Orthorhombic V3W6Co3C2 from first principles

The starting structure is that of Ta6V3Ni3C2 (Imm2), with Ni replaced by Co, and Ta replaced by W.

VASP relaxed the atoms and the lattice in PBE, with PBE PAW potentials (C, V_pv, Co, W_sv), a 520 eV cutoff, Gaussian smearing of 0.1 eV and 5×5×5 k-points along the computed cell's own vectors. The spins are collinear and spin–orbit coupling is left out, so no moment has an orbital part. An atom's moment is the part within a sphere round it, so the atoms' moments needn't add up to the cell's.

Computing times, on virtual CPUs of a shared Intel Xeon server
Method | k-points | Work | Runs | Total CPU time
PBE (VASP) | 5×5×5 | 1 cell of 28 atoms, relaxed | 4 | 24 h
A total includes any relaxation, mostly from another method's geometry, and further runs for band edges, spin states, other properties or references, whose cells and meshes can differ.

The PBE formation energy is against the pure elements, each relaxed by the same method, and has no fitted corrections. In a test on known compounds, such values lay typically 0.05 eV per atom from measured enthalpies, and over 0.18 in one case of ten. It doesn't show whether the crystal is stable against other compounds.

Property | Method and value
Net spin moment of the 28-atom cell | PBE gives 0.01 μB
Formation energy | PBE gives −0.126 eV/atom
Volume | PBE gives 12.68 Å³ per atom

In PBE the state given has no atom with a moment of 0.1 μB or more, and no gap or one of under 0.1 eV. Its spins started with sizes of 2.5 μB on V and 2.5 μB on Co. The crystal was first relaxed from a start with parallel spins, and two other patterns of signs were then tried at that geometry. Both ended with much the same moments as the first. An order that wasn't tried may lie lower. The relaxation kept the symmetry of the atoms and their starting spins. Any distortions of under 0.02 Å were then averaged out.

The crystal is orthorhombic, Imm2 (No. 44), with a = 7.915 Å, b = 7.962 Å, c = 11.264 Å. These and the sites are of the conventional cell, and the computed one has 28 atoms.

Element | Site | Position | Spin moment in PBE (μB)
C | 4c | 0.2471, 0, 0.0012 | 0.00
C | 4d | 0, 0.2516, 0.2513 | 0.00
V | 4c | 0.2496, 0, 0.4927 | 0.00
V | 4d | 0, 0.2621, 0.7487 | 0.00
V | 4c | 0.1632, 0, 0.7053 | 0.00
Co | 4d | 0, 0.1587, 0.5454 | 0.00
Co | 4c | 0.3419, 0, 0.2965 | 0.00
Co | 4d | 0, 0.3357, 0.9557 | 0.00
W | 2a | 0, 0, 0.9237 | 0.00
W | 2a | 0, 0, 0.3133 | 0.00
W | 8e | 0.1917, 0.1918, 0.1276 | 0.00
W | 2b | 1/2, 0, 0.0619 | 0.00
W | 2b | 0, 1/2, 0.1817 | 0.00
W | 8e | 0.1895, 0.3076, 0.3789 | 0.00